Relaxed structures: Mo6Cr7

Films of Mo6Cr7 with (10-11) faces were cut to different thicknesses. Each has the bulk's composition, and bare surfaces. The in-plane lattice was held at the bulk's, and all atoms relaxed.

Mo6Cr7 (R-3m), relaxed in PBEsol:
{"group": "R-3m", "cell": {"a": 4.778, "c": 26.116}, "sites": [["Cr", "3a", 0, 0, 0], ["Cr", "18h", 0.0023, 0.5012, 0.4083], ["Mo", "6c", 0, 0, 0.1681], ["Mo", "6c", 0, 0, 0.3514], ["Mo", "6c", 0, 0, 0.4529]]}

The (10-11) surface of Mo6Cr7 (R-3m), 4.1 Å film, spin-polarized, relaxed in PBEsol (doubtful):
13
Lattice="4.7779 0 0 -2.389 8.8143 0 0 0 16.703" pbc="T T F"
Cr 2.389 2.255 6.686
Mo 0 3.451 6.9
Mo 0 0.809 7.18
Cr -1.198 7.318 7.828
Cr 1.198 7.318 7.828
Mo 2.389 4.801 7.851
Cr 2.389 0.648 8.351
Cr 1.191 2.792 8.875
Cr 3.587 2.792 8.875
Mo 0 5.309 8.852
Mo 0 0.487 9.523
Mo 2.389 6.659 9.803
Cr 0 7.855 10.017

The (10-11) surface of Mo6Cr7 (R-3m), 4.1 Å film, spin-polarized, relaxed in r2SCAN (doubtful):
13
Lattice="4.8027 0 0 -2.4013 8.8722 0 0 0 16.703" pbc="T T F"
Cr 2.401 2.369 6.538
Mo 0 3.56 6.946
Mo 0 0.985 7.185
Cr -1.195 7.35 7.683
Cr 1.195 7.35 7.683
Mo 2.401 4.824 7.797
Cr 2.401 0.652 8.351
Mo 0 5.353 8.906
Cr 1.207 2.827 9.02
Cr 3.596 2.827 9.02
Mo 0 0.32 9.518
Mo 2.401 6.616 9.757
Cr 0 7.807 10.165

The (10-11) surface of Mo6Cr7 (R-3m), 8.2 Å film, relaxed in PBEsol:
26
Lattice="4.7779 0 0 -2.389 8.8143 0 0 0 20.791" pbc="T T F"
Cr 2.389 2.506 6.873
Mo 0 4.193 6.913
Mo 0 0.859 7.281
Mo 2.389 5.029 7.78
Cr -1.185 7.295 7.876
Cr 1.185 7.295 7.876
Cr 2.389 0.485 8.28
Cr 1.196 2.694 8.654
Cr 3.581 2.694 8.654
Mo 0 5.132 9.141
Mo 0 0.422 9.792
Cr 0 7.791 10.027
Mo 2.389 6.628 10.206
Mo 2.389 4.13 10.585
Cr 0 2.967 10.764
Mo 2.389 1.521 10.999
Mo 0 5.625 11.65
Cr -1.196 8.064 12.137
Cr 1.196 8.064 12.137
Cr 0 1.459 12.511
Cr 1.185 3.463 12.915
Cr 3.593 3.463 12.915
Mo 2.389 5.729 13.011
Mo 2.389 1.084 13.51
Mo 0 6.565 13.878
Cr 2.389 8.252 13.918

The (10-11) surface of Mo6Cr7 (R-3m), 8.2 Å film, relaxed in r2SCAN:
26
Lattice="4.8027 0 0 -2.4013 8.8722 0 0 0 20.791" pbc="T T F"
Cr 2.401 2.359 6.863
Mo 0 4.219 6.906
Mo 0 0.831 7.244
Mo 2.401 5.042 7.775
Cr -1.184 7.335 7.869
Cr 1.184 7.335 7.869
Cr 2.401 0.483 8.29
Cr 1.199 2.706 8.624
Cr 3.604 2.706 8.624
Mo 0 5.17 9.132
Mo 0 0.421 9.784
Cr 0 7.831 10.036
Mo 2.401 6.67 10.213
Mo 2.401 4.158 10.578
Cr 0 2.997 10.755
Mo 2.401 1.535 11.007
Mo 0 5.659 11.659
Cr -1.199 8.123 12.167
Cr 1.199 8.123 12.167
Cr 0 1.474 12.501
Cr 1.184 3.494 12.922
Cr 3.619 3.494 12.922
Mo 2.401 5.787 13.016
Mo 2.401 1.126 13.547
Mo 0 6.61 13.885
Cr 2.401 8.469 13.928

The (10-11) surface of Mo6Cr7 (R-3m), 12.3 Å film, relaxed in PBEsol:
39
Lattice="4.7779 0 0 -2.389 8.8143 0 0 0 24.8791" pbc="T T F"
Cr 2.389 2.463 6.88
Mo 0 4.269 6.956
Mo 0 0.863 7.26
Mo 2.389 5.055 7.819
Cr -1.174 7.297 7.875
Cr 1.174 7.297 7.875
Cr 2.389 0.498 8.242
Cr 1.19 2.714 8.637
Cr 3.588 2.714 8.637
Mo 0 5.161 9.238
Mo 0 0.424 9.74
Cr 0 7.769 10.032
Mo 2.389 6.612 10.198
Mo 2.389 4.145 10.57
Cr 0 2.979 10.786
Mo 2.389 1.544 10.963
Mo 0 5.638 11.817
Cr -1.175 8.083 12.044
Cr 1.175 8.083 12.044
Cr 0 1.296 12.44
Cr 1.214 3.322 12.835
Cr 3.564 3.322 12.835
Mo 2.389 5.768 13.062
Mo 2.389 1.048 13.916
Cr 2.389 8.427 14.094
Mo 0 7.261 14.309
Mo 0 4.794 14.682
Cr 2.389 3.637 14.847
Mo 0 2.168 15.139
Mo 2.389 6.245 15.642
Cr -1.199 8.692 16.242
Cr 1.199 8.692 16.242
Cr 2.389 2.094 16.637
Cr 1.215 4.109 17.004
Cr 3.563 4.109 17.004
Mo 0 6.351 17.06
Mo 0 1.729 17.62
Mo 2.389 7.137 17.923
Cr 2.389 0.128 17.999

The (10-11) surface of Mo6Cr7 (R-3m), 12.3 Å film, relaxed in r2SCAN:
39
Lattice="4.8027 0 0 -2.4013 8.8722 0 0 0 24.8791" pbc="T T F"
Cr 2.401 2.381 6.845
Mo 0 4.293 6.93
Mo 0 0.853 7.223
Mo 2.401 5.084 7.799
Cr -1.173 7.347 7.858
Cr 1.173 7.347 7.858
Cr 2.401 0.511 8.226
Cr 1.194 2.738 8.595
Cr 3.609 2.738 8.595
Mo 0 5.207 9.216
Mo 0 0.44 9.718
Cr 0 7.823 10.024
Mo 2.401 6.662 10.185
Mo 2.401 4.179 10.551
Cr 0 3.011 10.77
Mo 2.401 1.559 10.953
Mo 0 5.679 11.821
Cr -1.18 8.14 12.045
Cr 1.18 8.14 12.045
Cr 0 1.304 12.44
Cr 1.221 3.341 12.834
Cr 3.582 3.341 12.834
Mo 2.401 5.802 13.058
Mo 2.401 1.05 13.927
Cr 2.401 8.47 14.11
Mo 0 7.302 14.329
Mo 0 4.819 14.694
Cr 2.401 3.658 14.855
Mo 0 2.169 15.161
Mo 2.401 6.273 15.663
Cr -1.208 8.742 16.284
Cr 1.208 8.742 16.284
Cr 2.401 2.098 16.653
Cr 1.229 4.133 17.021
Cr 3.574 4.133 17.021
Mo 0 6.397 17.08
Mo 0 1.755 17.656
Mo 2.401 7.188 17.949
Cr 2.401 0.228 18.034
